Relaxed structures: Ba2SrTi3O9

In Ba2SrTi3O9, every Ti atom was replaced by Zr, Sn or Hf. Each began in the structure of Ba2SrTi3O9, and the atoms and the lattice relaxed within its symmetry.

Ba2SrSn3O9 (P-3m1), held on the lattice of Ba2SrTi3O9, relaxed in PBE (VASP):
{"group": "P-3m1", "cell": {"a": 5.693, "c": 7.013}, "sites": [["Ba", "2d", "1/3", "2/3", 0.8315], ["O", "3f", 0, 0.5, 0.5], ["O", "6i", 0.1644, 0.3288, 0.1716], ["Sn", "1a", 0, 0, 0], ["Sn", "2d", "1/3", "2/3", 0.3341], ["Sr", "1b", 0, 0, 0.5]]}
